Relaxed structures: WMo3SSe7

In WMo3SSe7, every W atom was replaced by V, Nb, Sn or Re. Each began in the structure of WMo3SSe7, and the atoms and the lattice relaxed within its symmetry.

VMo3SSe7 (P3m1), spin-polarized, relaxed in rVV10:
{"group": "P3m1", "cell": {"a": 3.342, "c": 25.904}, "sites": [["Mo", "1b", "1/3", "2/3", 0.127], ["Mo", "1b", "1/3", "2/3", 0.6245], ["Mo", "1c", "2/3", "1/3", 0.3702], ["S", "1b", "1/3", "2/3", 0.3115], ["Se", "1b", "1/3", "2/3", 0.436], ["Se", "1b", "1/3", "2/3", 0.8135], ["Se", "1b", "1/3", "2/3", 0.9382], ["Se", "1c", "2/3", "1/3", 0.0617], ["Se", "1c", "2/3", "1/3", 0.1922], ["Se", "1c", "2/3", "1/3", 0.5593], ["Se", "1c", "2/3", "1/3", 0.6899], ["V", "1c", "2/3", "1/3", 0.8759]]}

NbMo3SSe7 (P3m1), relaxed in rVV10:
{"group": "P3m1", "cell": {"a": 3.375, "c": 25.96}, "sites": [["Mo", "1b", "1/3", "2/3", 0.1288], ["Mo", "1b", "1/3", "2/3", 0.6228], ["Mo", "1c", "2/3", "1/3", 0.3703], ["Nb", "1c", "2/3", "1/3", 0.8758], ["S", "1b", "1/3", "2/3", 0.3121], ["Se", "1b", "1/3", "2/3", 0.4356], ["Se", "1b", "1/3", "2/3", 0.8087], ["Se", "1b", "1/3", "2/3", 0.9428], ["Se", "1c", "2/3", "1/3", 0.0641], ["Se", "1c", "2/3", "1/3", 0.1934], ["Se", "1c", "2/3", "1/3", 0.5581], ["Se", "1c", "2/3", "1/3", 0.6875]]}

ReMo3SSe7 (P3m1), spin-polarized, unstable to distortion according to a learned potential, relaxed in rVV10:
{"group": "P3m1", "cell": {"a": 3.341, "c": 25.929}, "sites": [["Mo", "1b", "1/3", "2/3", 0.1269], ["Mo", "1b", "1/3", "2/3", 0.6246], ["Mo", "1c", "2/3", "1/3", 0.3704], ["Re", "1c", "2/3", "1/3", 0.8758], ["S", "1b", "1/3", "2/3", 0.3116], ["Se", "1b", "1/3", "2/3", 0.4362], ["Se", "1b", "1/3", "2/3", 0.811], ["Se", "1b", "1/3", "2/3", 0.9403], ["Se", "1c", "2/3", "1/3", 0.0616], ["Se", "1c", "2/3", "1/3", 0.1922], ["Se", "1c", "2/3", "1/3", 0.5593], ["Se", "1c", "2/3", "1/3", 0.69]]}
